Computed properties of IrCo2PdSi4 (Pmmm)

IrCo2PdSi4 was modelled from IrCo2NiSi4 (Pmmm; itself made from CoSi by substitution) by replacing Ni by Pd.

Structure relaxed by r2SCAN in the program VASP. Relaxed separately: PBEsol (VASP) and the machine-learned potential PET-OMat-S.

Computing times, on virtual CPUs of a shared Intel Xeon server
Method | k-points | One run
r2SCAN (VASP) | 12×9×5 | 4.1 min on 2 CPUs
PBEsol (VASP) | 12×9×5 | 1.9 min on 1 CPU
MVS (VASP) | 12×9×5 | 4 min on 2 CPUs
PET-OMat-S | n/a | under 1 s on 1 CPU
One run is the wall time to compute the 8-atom cell from scratch, at fixed geometry with those k-points, plus any analysis of its bands, orbitals and charges, which differs between methods.

A machine-learned potential finds that this structure, once disturbed, distorts and gains at least 136 meV per atom. The properties listed below are for a state with no moment on Co. The density of states is a broadened average over interpolated bands, and can be 20% or more from the value at the Fermi level itself.

Property | r2SCAN | PBEsol | PET-OMat-S
Formation energy (eV/atom) | −0.175 | −0.369 | −0.262
Volume per atom (Å³) | 12.10 | 12.11 | 12.46
Density of states at E_F (states/eV per atom) | 0.48 | 0.53 | n/a

It has no band gap in r2SCAN.

At 0 K, PET-OMat-S finds it unstable, with imaginary vibration at the zone centre (down to 83i cm⁻¹).

The crystal is orthorhombic (Pmmm). Its primitive cell in extended XYZ format, in Å:
8
Lattice="3.2802 0 0 0 3.8364 0 0 0 7.6927" pbc="T T T"
Si 1.64 0 3.846
Si 1.64 1.918 1.95
Si 1.64 0 0
Si 1.64 1.918 5.743
Co 0 0 5.714
Co 0 0 1.979
Pd 0 1.918 0
Ir 0 1.918 3.846